Computed properties of CaYPt2 (P4/mmm)

The starting structure is a calculated one from the Alexandria database (agm003191807).

Method
We optimised the atoms and lattice with plane-wave r2SCAN in our DFT code, keeping the symmetry. We then ran the hybrid HSE06 (our DFT code) and the hybrid HISS+SOC (our DFT code) on the result. For comparison we relaxed it with PBEsol (our DFT code).

Computing times, on virtual CPUs of a shared AMD EPYC server
Method | k-points | One run
r2SCAN (our DFT code) | 10×10×5 | 28 s on 1 CPU
r2SCAN (VASP) | 10×10×5 | not given
PBEsol (our DFT code) | 10×10×5 | 15 s on 1 CPU
MS-PBEl (VASP) | 10×10×5 | not given
r2SCAN+SOC (our DFT code) | 10×10×5 | 48 s on 1 CPU
HSE06 (our DFT code) | 10×10×5 | 57 s on 4 CPUs
HISS+SOC (our DFT code) | 10×10×5 | 83 s on 16 CPUs
One run is the wall time to compute the 4-atom cell from scratch, at fixed geometry with those k-points, plus any analysis of its bands, orbitals and charges, which differs between methods.

The Fermi velocity is from interpolated bands, which at times puts it 10 to 20% too low. HSE06 tends to make a metal's bands too wide and its moments too large, so a GGA is often nearer to measurement. HISS+SOC tends to make a metal's bands too wide and its moments too large, so a GGA is often nearer to measurement. HISS is a doubly range-separated hybrid on PBE, with exact exchange only at middle range. The density of states is a broadened average over interpolated bands, and can be 20% or more from the value at the Fermi level itself.

Structure
The crystal is tetragonal (P4/mmm). Its primitive cell in extended XYZ format, in Å:
4
Lattice="3.469 0 0 0 3.469 0 0 0 7.0196" pbc="T T T"
Ca 0 0 0
Y 0 0 3.51
Pt 1.734 1.734 1.874
Pt 1.734 1.734 5.146

Stability
At 0 K, PBEsol finds no imaginary vibration at the zone centre.

Properties
Property | Method and value
Formation energy (eV/atom) | r2SCAN gives −1.157, PBEsol gives −1.025
Volume per atom (Å³) | r2SCAN gives 21.12, PBEsol gives 20.54
Bulk modulus (GPa) | PBEsol gives 91
Density of states at E_F (states/eV per atom) | r2SCAN gives 0.40, HSE06 gives 0.36, PBEsol gives 0.41, HISS+SOC gives 0.36
Shear modulus (GPa) | PBEsol gives 38
Debye temperature from elasticity (K) | PBEsol gives 232
Highest phonon at Γ (cm⁻¹) | PBEsol gives 235
Mean Fermi velocity (10⁵ m/s) | r2SCAN gives 8.0, HSE06 gives 8.7, PBEsol gives 7.7, HISS+SOC gives 8.8

It has no band gap in r2SCAN. It has none in HSE06 or HISS+SOC either.